Relaxed structures: In4GaB2P7

Biaxial strain was applied to In4GaB2P7 in the (010) plane. Positive strain is tensile. Indices refer to the conventional cell of the ordered crystal (Imm2). The atoms and the rest of the lattice relaxed, so that the only stress is the imposed one.

In4GaB2P7 (Imm2), +1% biaxial strain in the (010) plane, relaxed in r2SCAN (VASP):
{"group": "Imm2", "cell": {"a": 3.852, "b": 27.111, "c": 5.51}, "sites": [["B", "4d", 0, 0.4397, 0.7694], ["Ga", "2a", 0, 0, 0.7595], ["In", "4d", 0, 0.1307, 0.7527], ["In", "4d", 0, 0.2956, 0.7419], ["P", "2b", 0, 0.5, 0.983], ["P", "4d", 0, 0.0626, 0.0663], ["P", "4d", 0, 0.2132, 0.96], ["P", "4d", 0, 0.3784, 0.9635]]}

In4GaB2P7 (Imm2), +1% biaxial strain in the (010) plane, relaxed in PBEsol (VASP):
{"group": "Imm2", "cell": {"a": 3.822, "b": 27.0, "c": 5.483}, "sites": [["B", "4d", 0, 0.44, 0.2329], ["Ga", "2a", 0, 0, 0.2418], ["In", "4d", 0, 0.1305, 0.246], ["In", "4d", 0, 0.2961, 0.2571], ["P", "2b", 0, 0.5, 0.0178], ["P", "4d", 0, 0.0624, 0.9311], ["P", "4d", 0, 0.2134, 0.0412], ["P", "4d", 0, 0.3789, 0.0369]]}

In4GaB2P7 (Imm2), +2% biaxial strain in the (010) plane, relaxed in r2SCAN (VASP):
{"group": "Imm2", "cell": {"a": 3.89, "b": 26.975, "c": 5.564}, "sites": [["B", "4d", 0, 0.4395, 0.2294], ["Ga", "2a", 0, 0, 0.2399], ["In", "4d", 0, 0.1308, 0.2495], ["In", "4d", 0, 0.2953, 0.2606], ["P", "2b", 0, 0.5, 0.0172], ["P", "4d", 0, 0.0629, 0.9334], ["P", "4d", 0, 0.2132, 0.038], ["P", "4d", 0, 0.378, 0.0356]]}

In4GaB2P7 (Imm2), +2% biaxial strain in the (010) plane, relaxed in PBEsol (VASP):
{"group": "Imm2", "cell": {"a": 3.86, "b": 26.858, "c": 5.537}, "sites": [["B", "4d", 0, 0.4397, 0.7681], ["Ga", "2a", 0, 0, 0.7589], ["In", "4d", 0, 0.1305, 0.7517], ["In", "4d", 0, 0.2958, 0.7404], ["P", "2b", 0, 0.5, 0.9821], ["P", "4d", 0, 0.0627, 0.0695], ["P", "4d", 0, 0.2134, 0.9608], ["P", "4d", 0, 0.3785, 0.964]]}

In4GaB2P7 (Imm2), +3% biaxial strain in the (010) plane, relaxed in r2SCAN (VASP):
{"group": "Imm2", "cell": {"a": 3.928, "b": 26.847, "c": 5.619}, "sites": [["B", "4d", 0, 0.4392, 0.7721], ["Ga", "2a", 0, 0, 0.7615], ["In", "4d", 0, 0.1308, 0.7484], ["In", "4d", 0, 0.2951, 0.7367], ["P", "2b", 0, 0.5, 0.9826], ["P", "4d", 0, 0.0633, 0.067], ["P", "4d", 0, 0.2133, 0.9635], ["P", "4d", 0, 0.3777, 0.9652]]}

In4GaB2P7 (Imm2), +3% biaxial strain in the (010) plane, relaxed in PBEsol (VASP):
{"group": "Imm2", "cell": {"a": 3.898, "b": 26.724, "c": 5.591}, "sites": [["B", "4d", 0, 0.4395, 0.2307], ["Ga", "2a", 0, 0, 0.2401], ["In", "4d", 0, 0.1306, 0.2505], ["In", "4d", 0, 0.2955, 0.2622], ["P", "2b", 0, 0.5, 0.0181], ["P", "4d", 0, 0.0631, 0.9299], ["P", "4d", 0, 0.2133, 0.0374], ["P", "4d", 0, 0.3781, 0.0352]]}

In4GaB2P7 (Imm2), +3% biaxial strain in the (010) plane, other dimensions held, relaxed in r2SCAN (VASP):
{"group": "Imm2", "cell": {"a": 3.928, "b": 27.257, "c": 5.619}, "sites": [["B", "4d", 0, 0.4393, 0.7727], ["Ga", "2a", 0, 0, 0.7618], ["In", "4d", 0, 0.1306, 0.7499], ["In", "4d", 0, 0.295, 0.7378], ["P", "2b", 0, 0.5, 0.9825], ["P", "4d", 0, 0.063, 0.0661], ["P", "4d", 0, 0.213, 0.962], ["P", "4d", 0, 0.3779, 0.9644]]}

In4GaB2P7 (Imm2), +3% biaxial strain in the (010) plane, other dimensions held, relaxed in PBEsol (VASP):
{"group": "Imm2", "cell": {"a": 3.898, "b": 27.154, "c": 5.591}, "sites": [["B", "4d", 0, 0.4396, 0.2299], ["Ga", "2a", 0, 0, 0.2397], ["In", "4d", 0, 0.1304, 0.2489], ["In", "4d", 0, 0.2955, 0.261], ["P", "2b", 0, 0.5, 0.0184], ["P", "4d", 0, 0.0628, 0.931], ["P", "4d", 0, 0.2131, 0.039], ["P", "4d", 0, 0.3784, 0.0361]]}
